Relaxed structures: Hf2Mn3Ge

Films of Hf2Mn3Ge with (10-10) faces were cut to different thicknesses. Each has the bulk's composition, and bare surfaces. Indices refer to the conventional cell of the ordered crystal (P63/mmc). The in-plane lattice was held at the bulk's, and all atoms relaxed.

Hf2Mn3Ge (P63/mmc), spin-polarized, relaxed in r2SCAN (doubtful):
{"group": "P6_3/mmc", "cell": {"a": 5.207, "c": 8.215}, "sites": [["Ge", "2a", 0, 0, 0], ["Hf", "4f", "1/3", "2/3", 0.0596], ["Mn", "6h", 0.1715, 0.343, 0.75]]}

The (10-10) surface of Hf2Mn3Ge (P63/mmc), 4.3 Å film, spin-polarized, relaxed in PBEsol:
12
Lattice="4.9178 0 0 0 8.0439 0 0 0 16.0127" pbc="T T F"
Mn 2.459 2.011 6.357
Hf 0 0.41 6.553
Hf 0 3.612 6.553
Mn 1.029 6.033 7.616
Mn 3.889 6.033 7.616
Ge 2.459 0 8.006
Ge 2.459 4.022 8.006
Mn 1.029 2.011 8.397
Mn 3.889 2.011 8.397
Hf 0 4.432 9.46
Hf 0 7.634 9.46
Mn 2.459 6.033 9.655

The (10-10) surface of Hf2Mn3Ge (P63/mmc), 8.5 Å film, spin-polarized, relaxed in PBEsol:
24
Lattice="4.9178 0 0 0 8.0439 0 0 0 20.2715" pbc="T T F"
Mn 2.459 2.011 6.455
Hf 0 0.492 6.591
Hf 0 3.53 6.591
Mn 1.023 6.033 7.401
Mn 3.895 6.033 7.401
Ge 2.459 4.05 7.962
Ge 2.459 8.016 7.962
Mn 1.162 2.011 8.679
Mn 3.756 2.011 8.679
Hf 0 4.545 9.451
Mn 2.459 6.033 9.545
Hf 0 7.521 9.451
Mn 0 2.011 10.727
Hf 2.459 0.523 10.82
Hf 2.459 3.499 10.82
Mn 1.297 6.033 11.593
Mn 3.621 6.033 11.593
Ge 0 0.028 12.309
Ge 0 3.994 12.309
Mn 1.436 2.011 12.871
Mn 3.482 2.011 12.871
Hf 2.459 4.514 13.68
Hf 2.459 7.552 13.68
Mn 0 6.033 13.817

The (10-10) surface of Hf2Mn3Ge (P63/mmc), 8.5 Å film, spin-polarized, relaxed in r2SCAN (doubtful):
24
Lattice="5.2076 0 0 0 8.2152 0 0 0 20.2715" pbc="T T F"
Mn 2.604 2.054 6.185
Hf 0 0.574 6.554
Hf 0 3.534 6.554
Mn 1.252 6.161 7.096
Mn 3.956 6.161 7.096
Ge 2.604 0.015 7.901
Ge 2.604 4.093 7.901
Mn 1.248 2.054 8.596
Mn 3.959 2.054 8.596
Hf 0 4.598 9.414
Hf 0 7.725 9.414
Mn 2.604 6.161 9.456
Mn 0 2.054 10.816
Hf 2.604 0.49 10.858
Hf 2.604 3.618 10.858
Mn 1.356 6.161 11.676
Mn 3.852 6.161 11.676
Ge 0 4.123 12.371
Ge 0 8.2 12.371
Mn 1.352 2.054 13.176
Mn 3.856 2.054 13.176
Hf 2.604 4.682 13.717
Hf 2.604 7.641 13.717
Mn 0 6.161 14.087

The (10-10) surface of Hf2Mn3Ge (P63/mmc), 12.8 Å film, spin-polarized, relaxed in PBEsol:
36
Lattice="4.9178 0 0 0 8.0439 0 0 0 24.5303" pbc="T T F"
Mn 2.459 2.011 6.458
Hf 0 0.488 6.583
Hf 0 3.534 6.583
Mn 1.019 6.033 7.415
Mn 3.899 6.033 7.415
Ge 2.459 4.038 7.971
Ge 2.459 8.027 7.971
Mn 1.13 2.011 8.673
Mn 3.788 2.011 8.673
Hf 0 4.535 9.437
Hf 0 7.531 9.437
Mn 2.459 6.033 9.55
Hf 2.459 0.553 10.835
Mn 0 2.011 10.769
Hf 2.459 3.469 10.835
Mn 1.283 6.033 11.504
Mn 3.635 6.033 11.504
Ge 0 0 12.265
Ge 0 4.022 12.265
Mn 1.283 2.011 13.026
Mn 3.635 2.011 13.026
Hf 2.459 4.575 13.695
Hf 2.459 7.491 13.695
Mn 0 6.033 13.761
Mn 2.459 2.011 14.981
Hf 0 0.513 15.094
Hf 0 3.509 15.094
Mn 1.13 6.033 15.857
Mn 3.788 6.033 15.857
Ge 2.459 0.016 16.56
Ge 2.459 4.005 16.56
Mn 1.019 2.011 17.115
Mn 3.899 2.011 17.115
Hf 0 4.51 17.947
Hf 0 7.556 17.947
Mn 2.459 6.033 18.073
